Relaxed structures: Ga2Al2As3Sb

In Ga2Al2As3Sb, a fraction x of the Sb atoms was replaced by Bi. Every composition used one cell of 16 atoms with 2 of these sites, and the atoms and the lattice relaxed.

Ga2Al2As3Sb (Cm), relaxed in PBEsol (VASP):
{"group": "Cm", "cell": {"a": 7.086, "b": 4.103, "c": 13.611, "beta": 100.07}, "sites": [["Al", "2a", 0.2458, 0, 0.737], ["Al", "2a", 0.4984, 0, 0.4956], ["As", "2a", 0.1841, 0, 0.5535], ["As", "2a", 0.1903, 0.5, 0.0704], ["As", "2a", 0.4373, 0, 0.312], ["Ga", "2a", 0.0046, 0, 0.0125], ["Ga", "2a", 0.2514, 0.5, 0.2536], ["Sb", "2a", 0.4381, 0.5, 0.8155]]}

Ga2Al2As3Sb (Cm), relaxed in r2SCAN (GPAW):
{"group": "Cm", "cell": {"a": 7.104, "b": 4.106, "c": 13.614, "beta": 100.05}, "sites": [["Al", "2a", 0.2459, 0, 0.7379], ["Al", "2a", 0.4988, 0, 0.4962], ["As", "2a", 0.1847, 0, 0.5541], ["As", "2a", 0.1902, 0.5, 0.07], ["As", "2a", 0.4374, 0, 0.3127], ["Ga", "2a", 0.0039, 0, 0.0112], ["Ga", "2a", 0.2511, 0.5, 0.2535], ["Sb", "2a", 0.4381, 0.5, 0.8145]]}

Ga2Al2As3Bi (Cm), relaxed in PBEsol (VASP):
{"group": "Cm", "cell": {"a": 7.132, "b": 4.134, "c": 13.736, "beta": 100.08}, "sites": [["Al", "2a", 0.0021, 0.5, 0.5067], ["Al", "2a", 0.256, 0.5, 0.2684], ["As", "2a", 0.0627, 0.5, 0.6886], ["As", "2a", 0.3091, 0, 0.9269], ["As", "2a", 0.3169, 0.5, 0.4501], ["Bi", "2a", 0.0617, 0, 0.1831], ["Ga", "2a", 0.2478, 0, 0.7447], ["Ga", "2a", 0.4938, 0.5, 0.9816]]}

Ga2Al2As3Bi (Cm), relaxed in r2SCAN (GPAW):
{"group": "Cm", "cell": {"a": 7.144, "b": 4.145, "c": 13.755, "beta": 100.09}, "sites": [["Al", "2a", 0.2448, 0, 0.7323], ["Al", "2a", 0.4982, 0, 0.494], ["As", "2a", 0.1834, 0, 0.5507], ["As", "2a", 0.191, 0.5, 0.0728], ["As", "2a", 0.4373, 0, 0.3124], ["Bi", "2a", 0.4378, 0.5, 0.8159], ["Ga", "2a", 0.0059, 0, 0.0169], ["Ga", "2a", 0.2518, 0.5, 0.2549]]}
